Tetragonal Ba2SrCrO5 from first principles

The starting structure is that of Ba3CrO5 (I4/mcm), with the Ba on one of its sites replaced by Sr.

Method
VASP relaxed the atoms and the lattice in PBE+U, with PBE PAW potentials (O, Cr_pv, Sr_sv, Ba_sv_GW), a 520 eV cutoff, Gaussian smearing of 0.05 eV, U = 3.7 eV on Cr d and 4×4×4 k-points along the computed cell's own vectors. r2SCAN was run once at that geometry, with no U, from the same starting spins. Its potential for Cr has the 3p shell in the core. The spins are collinear and spin–orbit coupling is left out, so no moment has an orbital part. An atom's moment is the part within a sphere round it, so the atoms' moments needn't add up to the cell's. In a test, such moments on V to Ni lay typically 0.2 to 0.4 μB from measured ordered moments. In a test, a search of spin orders like the one below ended with antiparallel spins for three in four known antiferromagnets, and with parallel ones for seven in eight ferromagnets.

Computing times, on virtual CPUs of a shared server
Method | k-points | Work | Runs | Total CPU time
PBE+U (VASP) | 4×4×4 | 1 cell of 18 atoms, relaxed | 5 | 1.8 h
r2SCAN (VASP) | 4×4×4 | 1 cell of 18 atoms, fixed geometry | 1 | 65 min
A total includes any relaxation, mostly from another method's geometry, and further runs for band edges, spin states, other properties or references, whose cells and meshes can differ.

A machine-learned potential finds that the relaxed structure, once disturbed, distorts and gains about 25 meV per atom or more. The PBE+U formation energy is against the pure elements, each relaxed by the same method but with no U on Cr. It includes the fitted corrections of Wang et al. (2021) that the Materials Project uses: −0.687 eV for each O and −1.999 eV for each Cr. In a test on known compounds, such values lay typically 0.05 eV per atom from measured enthalpies, and over 0.18 in one case of ten. It doesn't show whether the crystal is stable against other compounds.

Results
Property | Method and value
Net spin moment of the 18-atom cell | PBE+U gives 0.00 μB, r2SCAN gives 0.00 μB
Formation energy | PBE+U gives −2.751 eV/atom
Volume | PBE+U gives 17.14 Å³ per atom

In PBE+U the state given has antiparallel spins that cancel, and a gap at the computed k-points. Its spins started with sizes of 4 μB on Cr. The crystal was first relaxed from a start with parallel spins, and one other pattern of signs was then tried at that geometry. That lay 2 meV per atom of Cr below the first state, so it was relaxed in its turn and is the one given. The first had parallel spins, with a net moment of 4.00 μB for this cell. So small a difference leaves the true order open. The relaxation kept the symmetry of the atoms and their starting spins. Any distortions of under 0.02 Å were then averaged out.

Structure
The crystal is tetragonal (I4/mcm). Its 18-atom cell in fractional coordinates:
a, b, c = 7.801, 7.801, 7.801 Å; α, β, γ = 124.69°, 124.69°, 82.04°
O 0 0 0
O 0.5 0.5 0
O 0.5183 0.0183 0.22
O 0.2017 0.7017 0.22
O 0.4817 0.9817 0.78
O 0.9817 0.2017 0.5
O 0.7017 0.4817 0.5
O 0.0183 0.7983 0.5
O 0.2983 0.5183 0.5
O 0.7983 0.2983 0.78
Cr 0.25 0.75 0.5
Cr 0.75 0.25 0.5
Sr 0.75 0.75 0
Sr 0.25 0.25 0
Ba 0.3201 0.1799 0.5
Ba 0.6799 0.8201 0.5
Ba 0.1799 0.6799 0.8598
Ba 0.8201 0.3201 0.1402

Spin moments in μB, in the same order of atoms:
PBE+U: 0.00 0.00 0.01 −0.01 −0.01 0.01 0.01 −0.01 −0.01 0.01 1.94 −1.94 0.00 0.00 0.00 0.00 0.00 0.00
r2SCAN: 0.00 0.00 −0.02 0.02 0.02 −0.02 −0.02 0.02 0.02 −0.02 1.82 −1.82 0.00 0.00 0.00 0.00 0.00 0.00